Relaxed structures: Sc2AuAl3

Films of Sc2AuAl3 with (10-10) faces were cut to different thicknesses. Each has the bulk's composition, and bare surfaces. Indices refer to the conventional cell of the ordered crystal (P63/mmc). The in-plane lattice was held at the bulk's, and all atoms relaxed.

Sc2AuAl3 (P63/mmc), relaxed in PBEsol:
{"group": "P6_3/mmc", "cell": {"a": 5.355, "c": 8.488}, "sites": [["Al", "6h", 0.1712, 0.3425, 0.75], ["Au", "2a", 0, 0, 0], ["Sc", "4f", "1/3", "2/3", 0.0692]]}

The (10-10) surface of Sc2AuAl3 (P63/mmc), 4.6 Å film, relaxed in r2SCAN:
12
Lattice="5.3725 0 0 0 8.55 0 0 0 16.1766" pbc="T T F"
Al 2.686 2.138 6.301
Sc 0 0.535 6.534
Sc 0 3.74 6.534
Al 1.281 6.413 7.462
Al 4.091 6.413 7.462
Au 2.686 0 8.088
Au 2.686 4.275 8.088
Al 1.281 2.138 8.714
Al 4.091 2.138 8.714
Sc 0 4.81 9.643
Sc 0 8.015 9.643
Al 2.686 6.413 9.875

The (10-10) surface of Sc2AuAl3 (P63/mmc), 4.6 Å film, relaxed in PBEsol:
12
Lattice="5.3549 0 0 0 8.4882 0 0 0 16.1766" pbc="T T F"
Al 2.677 2.122 6.315
Sc 0 0.534 6.565
Sc 0 3.71 6.565
Al 1.278 6.366 7.442
Al 4.076 6.366 7.442
Au 2.677 0 8.088
Au 2.677 4.244 8.088
Al 1.278 2.122 8.735
Al 4.076 2.122 8.735
Sc 0 4.778 9.611
Sc 0 7.954 9.611
Al 2.677 6.366 9.862

The (10-10) surface of Sc2AuAl3 (P63/mmc), 9.3 Å film, relaxed in r2SCAN:
24
Lattice="5.3725 0 0 0 8.55 0 0 0 20.8141" pbc="T T F"
Al 2.686 2.138 6.366
Sc 0 0.565 6.622
Sc 0 3.71 6.622
Al 1.254 6.413 7.357
Al 4.118 6.413 7.357
Au 2.686 4.313 8.017
Au 2.686 8.512 8.017
Al 1.319 2.138 8.809
Al 4.054 2.138 8.809
Sc 0 4.869 9.686
Al 2.686 6.413 9.704
Sc 0 7.956 9.686
Sc 2.686 0.594 11.128
Al 0 2.138 11.11
Sc 2.686 3.681 11.128
Al 1.367 6.413 12.005
Al 4.005 6.413 12.005
Au 0 0.038 12.797
Au 0 4.237 12.797
Al 1.432 2.138 13.457
Al 3.941 2.138 13.457
Sc 2.686 4.84 14.192
Sc 2.686 7.985 14.192
Al 0 6.413 14.448

The (10-10) surface of Sc2AuAl3 (P63/mmc), 9.3 Å film, relaxed in PBEsol:
24
Lattice="5.3549 0 0 0 8.4882 0 0 0 20.8141" pbc="T T F"
Al 2.677 2.122 6.374
Sc 0 0.564 6.655
Sc 0 3.68 6.655
Al 1.251 6.366 7.356
Al 4.103 6.366 7.356
Au 2.677 4.281 8.022
Au 2.677 8.452 8.022
Al 1.314 2.122 8.821
Al 4.041 2.122 8.821
Sc 0 4.838 9.697
Al 2.677 6.366 9.704
Sc 0 7.894 9.697
Sc 2.677 0.594 11.118
Al 0 2.122 11.11
Sc 2.677 3.65 11.118
Al 1.363 6.366 11.993
Al 3.992 6.366 11.993
Au 0 0.037 12.792
Au 0 4.208 12.792
Al 1.426 2.122 13.459
Al 3.929 2.122 13.459
Sc 2.677 4.808 14.159
Sc 2.677 7.924 14.159
Al 0 6.366 14.44

The (10-10) surface of Sc2AuAl3 (P63/mmc), 13.9 Å film, relaxed in r2SCAN:
36
Lattice="5.3725 0 0 0 8.55 0 0 0 25.4516" pbc="T T F"
Al 2.686 2.138 6.358
Sc 0 0.56 6.612
Sc 0 3.715 6.612
Al 1.252 6.413 7.336
Al 4.121 6.413 7.336
Au 2.686 4.315 8.019
Au 2.686 8.51 8.019
Al 1.324 2.138 8.809
Al 4.048 2.138 8.809
Sc 0 4.851 9.672
Al 2.686 6.413 9.683
Sc 0 7.974 9.672
Al 0 2.138 11.112
Sc 2.686 0.613 11.172
Sc 2.686 3.662 11.172
Al 1.38 6.413 11.943
Al 3.993 6.413 11.943
Au 0 0 12.726
Au 0 4.275 12.726
Al 1.38 2.138 13.508
Al 3.993 2.138 13.508
Sc 2.686 4.888 14.279
Al 0 6.413 14.339
Sc 2.686 7.937 14.279
Sc 0 0.576 15.779
Al 2.686 2.138 15.769
Sc 0 3.699 15.779
Al 1.324 6.413 16.642
Al 4.048 6.413 16.642
Au 2.686 0.04 17.432
Au 2.686 4.235 17.432
Al 1.252 2.138 18.115
Al 4.121 2.138 18.115
Sc 0 4.835 18.839
Sc 0 7.99 18.839
Al 2.686 6.413 19.094

The (10-10) surface of Sc2AuAl3 (P63/mmc), 13.9 Å film, relaxed in PBEsol:
36
Lattice="5.3549 0 0 0 8.4882 0 0 0 25.4516" pbc="T T F"
Al 2.677 2.122 6.373
Sc 0 0.56 6.647
Sc 0 3.684 6.647
Al 1.249 6.366 7.344
Al 4.106 6.366 7.344
Au 2.677 4.281 8.034
Au 2.677 8.451 8.034
Al 1.318 2.122 8.828
Al 4.036 2.122 8.828
Sc 0 4.82 9.684
Al 2.677 6.366 9.692
Sc 0 7.912 9.684
Al 0 2.122 11.118
Sc 2.677 0.61 11.177
Sc 2.677 3.634 11.177
Al 1.377 6.366 11.944
Al 3.978 6.366 11.944
Au 0 0 12.726
Au 0 4.244 12.726
Al 1.377 2.122 13.507
Al 3.978 2.122 13.507
Sc 2.677 4.854 14.274
Al 0 6.366 14.334
Sc 2.677 7.878 14.274
Sc 0 0.576 15.768
Al 2.677 2.122 15.76
Sc 0 3.668 15.768
Al 1.318 6.366 16.624
Al 4.036 6.366 16.624
Au 2.677 0.037 17.417
Au 2.677 4.207 17.417
Al 1.249 2.122 18.107
Al 4.106 2.122 18.107
Sc 0 4.804 18.804
Sc 0 7.928 18.804
Al 2.677 6.366 19.079
